Trigonal Al2LaYO6 from first principles

This crystal was derived from ScInO3 (R3c; itself made from In2O3 by substitution) by replacing Sc by Al, then replacing In by La, then making a 2 + 2 superlattice of La and Y (0001) planes ({111} on the underlying cubic axes).

The geometry is from PBEsol (Quantum ESPRESSO, 40 Ry cutoff) under symmetry constraints. Single-point runs followed with the hybrid HSE06@PBE (GPAW). Values from the machine-learned potential MACE-MPA-0 follow a separate relaxation.

Computing times, on virtual CPUs of a shared server
Method | k-points | One run
PBEsol (Quantum ESPRESSO) | 5×5×5 | 3.1 min on 6 CPUs
HSE06@PBE (GPAW) | 3×3×3 | not given
MACE-MPA-0 | n/a | 1 s on 1 CPU
One run is the wall time to compute the 20-atom cell from scratch, at fixed geometry with those k-points, plus any analysis of its bands, orbitals and charges, which differs between methods.

The HSE06@PBE k-mesh misses a band edge, which was reached by a step of 0.09 eV along the PBEsol bands.

Band gap (eV): PBEsol gives 4.59, HSE06@PBE gives 6.86
Formation energy (eV/atom): PBEsol gives −3.406, MACE-MPA-0 gives −3.443
Volume per atom (Å³): PBEsol gives 10.46, MACE-MPA-0 gives 10.79
Bulk modulus (GPa): MACE-MPA-0 gives 188
Harmonic-mean electron mass (m_e): PBEsol gives 1.659

In PBEsol the valence edge is mainly O p; the conduction edge is mainly La d and Y d.

At 0 K, MACE-MPA-0 finds no imaginary vibration in a supercell of 80 atoms.

{"space_group": "R-3 (No. 148, hexagonal axes)", "abc_angstrom": [5.314, 5.314, 25.677], "angles": [90, 90, 120], "sites": [["O", "18f", 0.121, 0.3358, 0.2096], ["O", "18f", 0.3363, 0.0952, 0.0402], ["Al", "6c", 0, 0, 0.2514], ["Al", "3b", 0, 0, 0.5], ["Al", "3a", 0, 0, 0], ["Y", "6c", 0, 0, 0.3742], ["La", "6c", 0, 0, 0.1245]]}

La has 3 O at 2.41 Å; Al has 6 O at 1.90 Å.